Relaxed structures: CaMn2Bi2

In CaMn2Bi2, every Bi atom was replaced by P, As or Sb. Each began in the structure of CaMn2Bi2, and the atoms and the lattice relaxed within its symmetry.

CaMn2P2 (P21/m), spin-polarized, relaxed in PBEsol (doubtful):
{"group": "P2_1/m", "cell": {"a": 6.567, "b": 3.439, "c": 6.764, "beta": 95.71}, "sites": [["Ca", "2e", 0.2533, 0.25, 0.0112], ["Mn", "2e", 0.1775, 0.25, 0.5171], ["Mn", "2e", 0.4337, 0.75, 0.3899], ["P", "2e", 0.0935, 0.75, 0.2947], ["P", "2e", 0.3782, 0.75, 0.7169]]}

CaMn2P2 (P21/m), spin-polarized, relaxed in r2SCAN (doubtful):
{"group": "P2_1/m", "cell": {"a": 6.814, "b": 3.724, "c": 7.101, "beta": 95.71}, "sites": [["Ca", "2e", 0.0062, 0.75, 0.2444], ["Mn", "2e", 0.3703, 0.25, 0.4327], ["Mn", "2e", 0.4774, 0.25, 0.8204], ["P", "2e", 0.2777, 0.75, 0.6161], ["P", "2e", 0.2821, 0.25, 0.0959]]}

CaMn2P2 (P21/m), spin-polarized, relaxed in HSE06 (doubtful):
{"group": "P2_1/m", "cell": {"a": 6.845, "b": 4.074, "c": 7.386, "beta": 92.56}, "sites": [["Ca", "2e", 0.0049, 0.25, 0.7602], ["Mn", "2e", 0.3571, 0.25, 0.4251], ["Mn", "2e", 0.4954, 0.75, 0.1542], ["P", "2e", 0.2609, 0.25, 0.0949], ["P", "2e", 0.2665, 0.75, 0.5995]]}

CaMn2As2 (P21/m), spin-polarized, relaxed in PBEsol (doubtful):
{"group": "P2_1/m", "cell": {"a": 6.874, "b": 3.603, "c": 6.979, "beta": 95.82}, "sites": [["As", "2e", 0.0885, 0.75, 0.294], ["As", "2e", 0.3794, 0.75, 0.732], ["Ca", "2e", 0.2509, 0.25, 0.0174], ["Mn", "2e", 0.1992, 0.25, 0.5179], ["Mn", "2e", 0.4337, 0.75, 0.395]]}

CaMn2As2 (P21/m), spin-polarized, relaxed in r2SCAN (doubtful):
{"group": "P2_1/m", "cell": {"a": 7.065, "b": 3.885, "c": 7.463, "beta": 96.16}, "sites": [["As", "2e", 0.2634, 0.75, 0.6159], ["As", "2e", 0.2748, 0.25, 0.093], ["Ca", "2e", 0.0094, 0.75, 0.2422], ["Mn", "2e", 0.3717, 0.25, 0.43], ["Mn", "2e", 0.4759, 0.25, 0.8201]]}

CaMn2As2 (P21/m), spin-polarized, relaxed in HSE06 (doubtful):
{"group": "P2_1/m", "cell": {"a": 7.036, "b": 4.183, "c": 7.586, "beta": 92.93}, "sites": [["As", "2e", 0.2576, 0.25, 0.0928], ["As", "2e", 0.2636, 0.75, 0.6043], ["Ca", "2e", 0.0016, 0.25, 0.7585], ["Mn", "2e", 0.3592, 0.25, 0.4249], ["Mn", "2e", 0.4968, 0.75, 0.1567]]}

CaMn2Sb2 (P21/m), spin-polarized, relaxed in r2SCAN (doubtful):
{"group": "P2_1/m", "cell": {"a": 7.542, "b": 4.115, "c": 7.926, "beta": 96.72}, "sites": [["Ca", "2e", 0.0169, 0.75, 0.2414], ["Mn", "2e", 0.3827, 0.25, 0.4284], ["Mn", "2e", 0.4716, 0.25, 0.8038], ["Sb", "2e", 0.254, 0.75, 0.612], ["Sb", "2e", 0.2792, 0.25, 0.0865]]}

CaMn2Sb2 (P21/m), spin-polarized, relaxed in HSE06 (doubtful):
{"group": "P2_1/m", "cell": {"a": 7.493, "b": 4.407, "c": 8.011, "beta": 94.06}, "sites": [["Ca", "2e", 0.008, 0.75, 0.2458], ["Mn", "2e", 0.3644, 0.25, 0.4246], ["Mn", "2e", 0.4977, 0.25, 0.8332], ["Sb", "2e", 0.2569, 0.25, 0.0881], ["Sb", "2e", 0.2609, 0.75, 0.611]]}

CaMn2Sb2 (P21/m), held on the lattice of CaMn2Bi2, spin-polarized, relaxed in PBEsol:
{"group": "P2_1/m", "cell": {"a": 7.53, "b": 4.059, "c": 7.722, "beta": 96.15}, "sites": [["Ca", "2e", 0.0213, 0.75, 0.2432], ["Mn", "2e", 0.3888, 0.25, 0.4296], ["Mn", "2e", 0.4739, 0.25, 0.7854], ["Sb", "2e", 0.2631, 0.75, 0.6153], ["Sb", "2e", 0.2996, 0.25, 0.0821]]}

CaMn2Sb2 (P21/m), held on the lattice of CaMn2Bi2, spin-polarized, relaxed in r2SCAN (doubtful):
{"group": "P2_1/m", "cell": {"a": 7.703, "b": 4.205, "c": 8.134, "beta": 97.03}, "sites": [["Ca", "2e", 0.0154, 0.75, 0.24], ["Mn", "2e", 0.3836, 0.25, 0.4284], ["Mn", "2e", 0.4711, 0.25, 0.805], ["Sb", "2e", 0.2563, 0.75, 0.6073], ["Sb", "2e", 0.2809, 0.25, 0.0899]]}

CaMn2Sb2 (P21/m), held on the lattice of CaMn2Bi2, spin-polarized, relaxed in HSE06 (doubtful):
{"group": "P2_1/m", "cell": {"a": 7.653, "b": 4.504, "c": 8.137, "beta": 94.12}, "sites": [["Ca", "2e", 0.0057, 0.75, 0.2456], ["Mn", "2e", 0.3665, 0.25, 0.4251], ["Mn", "2e", 0.4975, 0.75, 0.1602], ["Sb", "2e", 0.259, 0.25, 0.0894], ["Sb", "2e", 0.2623, 0.75, 0.6053]]}
